Relaxed structures: MgZnSiAl2

A uniaxial stress strained MgZnSiAl2 along [110]. Positive strain is tensile. Indices refer to the conventional cell of the ordered crystal (I4mm). The atoms and the rest of the lattice relaxed, so that the only stress is the imposed one.

MgZnSiAl2 (I4mm), relaxed in LDA (GPAW):
{"group": "I4mm", "cell": {"a": 3.994, "c": 10.718}, "sites": [["Al", "4b", 0, 0.5, 0.239], ["Mg", "2a", 0, 0, 0.001], ["Si", "2a", 0, 0, 0.384], ["Zn", "2a", 0, 0, 0.5984]]}

MgZnSiAl2 (I4mm), relaxed in r2SCAN+D4 (our DFT code):
{"group": "I4mm", "cell": {"a": 4.016, "c": 10.794}, "sites": [["Al", "4b", 0, 0.5, 0.2387], ["Mg", "2a", 0, 0, 0.0032], ["Si", "2a", 0, 0, 0.3832], ["Zn", "2a", 0, 0, 0.5976]]}

MgZnSiAl2 (I4mm), +1% uniaxial strain along [110], relaxed in r2SCAN (VASP):
{"group": "Fmm2", "cell": {"a": 5.665, "b": 5.755, "c": 10.815}, "sites": [["Al", "8b", 0.25, 0.25, 0.2387], ["Mg", "4a", 0, 0, 0.004], ["Si", "4a", 0, 0, 0.3825], ["Zn", "4a", 0, 0, 0.5975]]}

MgZnSiAl2 (I4mm), +1% uniaxial strain along [110], relaxed in PBEsol (VASP):
{"group": "Fmm2", "cell": {"a": 5.668, "b": 5.756, "c": 10.824}, "sites": [["Al", "8b", 0.25, 0.25, 0.2396], ["Mg", "4a", 0, 0, 0.0001], ["Si", "4a", 0, 0, 0.3837], ["Zn", "4a", 0, 0, 0.5984]]}

MgZnSiAl2 (I4mm), +1% uniaxial strain along [110], relaxed in r2SCAN+D4 (our DFT code):
{"group": "Fmm2", "cell": {"a": 5.647, "b": 5.737, "c": 10.786}, "sites": [["Al", "8b", 0.25, 0.25, 0.2387], ["Mg", "4a", 0, 0, 0.0033], ["Si", "4a", 0, 0, 0.383], ["Zn", "4a", 0, 0, 0.5977]]}

MgZnSiAl2 (I4mm), +2% uniaxial strain along [110], relaxed in r2SCAN (VASP):
{"group": "Fmm2", "cell": {"a": 5.635, "b": 5.812, "c": 10.809}, "sites": [["Al", "8b", 0.25, 0.25, 0.2386], ["Mg", "4a", 0, 0, 0.0042], ["Si", "4a", 0, 0, 0.3824], ["Zn", "4a", 0, 0, 0.5976]]}

MgZnSiAl2 (I4mm), +2% uniaxial strain along [110], relaxed in PBEsol (VASP):
{"group": "Fmm2", "cell": {"a": 5.64, "b": 5.813, "c": 10.815}, "sites": [["Al", "8b", 0.25, 0.25, 0.2396], ["Mg", "4a", 0, 0, 0.0001], ["Si", "4a", 0, 0, 0.3835], ["Zn", "4a", 0, 0, 0.5985]]}

MgZnSiAl2 (I4mm), +2% uniaxial strain along [110], relaxed in r2SCAN+D4 (our DFT code):
{"group": "Fmm2", "cell": {"a": 5.617, "b": 5.794, "c": 10.78}, "sites": [["Al", "8b", 0.25, 0.25, 0.2386], ["Mg", "4a", 0, 0, 0.0035], ["Si", "4a", 0, 0, 0.3829], ["Zn", "4a", 0, 0, 0.5978]]}

MgZnSiAl2 (I4mm), +3% uniaxial strain along [110], relaxed in r2SCAN (VASP):
{"group": "Fmm2", "cell": {"a": 5.606, "b": 5.869, "c": 10.802}, "sites": [["Al", "8b", 0.25, 0.25, 0.2385], ["Mg", "4a", 0, 0, 0.0044], ["Si", "4a", 0, 0, 0.3822], ["Zn", "4a", 0, 0, 0.5977]]}

MgZnSiAl2 (I4mm), +3% uniaxial strain along [110], relaxed in PBEsol (VASP):
{"group": "Fmm2", "cell": {"a": 5.615, "b": 5.87, "c": 10.807}, "sites": [["Al", "8b", 0.25, 0.25, 0.2396], ["Mg", "4a", 0, 0, 0.0002], ["Si", "4a", 0, 0, 0.3834], ["Zn", "4a", 0, 0, 0.5987]]}

MgZnSiAl2 (I4mm), +3% uniaxial strain along [110], relaxed in LDA (GPAW):
{"group": "Fmm2", "cell": {"a": 5.561, "b": 5.818, "c": 10.696}, "sites": [["Al", "8b", 0.25, 0.25, 0.2389], ["Mg", "4a", 0, 0, 0.0011], ["Si", "4a", 0, 0, 0.3837], ["Zn", "4a", 0, 0, 0.5989]]}

MgZnSiAl2 (I4mm), +3% uniaxial strain along [110], relaxed in r2SCAN+D4 (our DFT code):
{"group": "Fmm2", "cell": {"a": 5.588, "b": 5.85, "c": 10.773}, "sites": [["Al", "8b", 0.25, 0.25, 0.2385], ["Mg", "4a", 0, 0, 0.0036], ["Si", "4a", 0, 0, 0.3828], ["Zn", "4a", 0, 0, 0.5979]]}

MgZnSiAl2 (I4mm), +3% uniaxial strain along [110], other dimensions held, relaxed in r2SCAN (VASP):
{"group": "Fmm2", "cell": {"a": 5.698, "b": 5.869, "c": 10.821}, "sites": [["Al", "8b", 0.25, 0.25, 0.2385], ["Mg", "4a", 0, 0, 0.0052], ["Si", "4a", 0, 0, 0.3816], ["Zn", "4a", 0, 0, 0.5977]]}

MgZnSiAl2 (I4mm), +3% uniaxial strain along [110], other dimensions held, relaxed in PBEsol (VASP):
{"group": "Fmm2", "cell": {"a": 5.699, "b": 5.87, "c": 10.832}, "sites": [["Al", "8b", 0.25, 0.25, 0.2396], ["Mg", "4a", 0, 0, 0.0005], ["Si", "4a", 0, 0, 0.383], ["Zn", "4a", 0, 0, 0.5987]]}

MgZnSiAl2 (I4mm), +3% uniaxial strain along [110], other dimensions held, relaxed in r2SCAN+D4 (our DFT code):
{"group": "Fmm2", "cell": {"a": 5.68, "b": 5.85, "c": 10.792}, "sites": [["Al", "8b", 0.25, 0.25, 0.2385], ["Mg", "4a", 0, 0, 0.0043], ["Si", "4a", 0, 0, 0.3822], ["Zn", "4a", 0, 0, 0.598]]}
